Trigonal Cd5PbS5Te from first principles

Cd5PbS5Te was built from Cd5ZnS5Te (P3m1; itself made from CdS by substitution) by replacing Zn by Pb.

VASP relaxed the cell in PBEsol, with PBE PAW potentials (S, Cd, Te, Pb_d), a 450 eV cutoff, Gaussian smearing of 0.02 eV. A copy was also relaxed with the hybrid HSE06 (VASP).

Computing times, on virtual CPUs of a shared Intel Xeon server
Method | k-points | One run
PBEsol (VASP) | 7×7×1 | 2.2 min on 1 CPU
M08-HX (VASP) | 4×4×1 | 5.6 min on 6 CPUs
HSE06 (VASP) | 4×4×1 | 2.3 min on 16 CPUs
One run is the wall time to compute the 12-atom cell from scratch, at fixed geometry with those k-points, plus any analysis of its bands, orbitals and charges, which differs between methods. Semilocal runs correct the energies, forces and stresses of HSE06 (VASP) for a coarse k-mesh, and a single run's time leaves them out.

A machine-learned potential finds that this structure, once disturbed, distorts and gains at least 14 meV per atom. Spin-orbit coupling is left out of the properties listed below, though the crystal holds Pb and Te. The formation energy's elemental references include the S8 molecule. The HSE06 k-mesh is coarse, which can put its gap about 0.1 eV off.

data_Cd5PbS5Te
_symmetry_space_group_name_H-M 'P3m1'
_symmetry_Int_Tables_number 156
_cell_length_a 4.235
_cell_length_b 4.235
_cell_length_c 21.403
_cell_angle_alpha 90
_cell_angle_beta 90
_cell_angle_gamma 120
loop_
_atom_site_label
_atom_site_fract_x
_atom_site_fract_y
_atom_site_fract_z
S1 0.3333 0.6667 0.305
S2 0 0 0.1059
S3 0 0 0.4596
S4 0.3333 0.6667 0.9534
S5 0 0 0.8003
Pb1 0.3333 0.6667 0.1665
Cd1 0 0 0.9869
Cd2 0.3333 0.6667 0.4935
Cd3 0 0 0.3409
Cd4 0.3333 0.6667 0.8342
Cd5 0 0 0.6822
Te1 0.3333 0.6667 0.6254

Property | Method and value
Band gap (eV) | PBEsol gives 0.09, HSE06 gives 0.93
Formation energy (eV/atom) | PBEsol gives −0.492, HSE06 gives −0.617
Volume per atom (Å³) | PBEsol gives 27.71, HSE06 gives 28.57
Harmonic-mean electron mass (m_e) | HSE06 gives 0.269

The PBEsol gap is so narrow that the bands may be crossed or inverted. M08-HX typically makes a semiconductor's gap 2.1 eV too wide. The hybrid M08-HX in the program VASP disagrees on the band gap, giving 3.10 eV. LMBJ in the program VASP has no result, as it failed a test of convergence.

At 0 K, PBEsol finds a vibration that is very soft or unstable.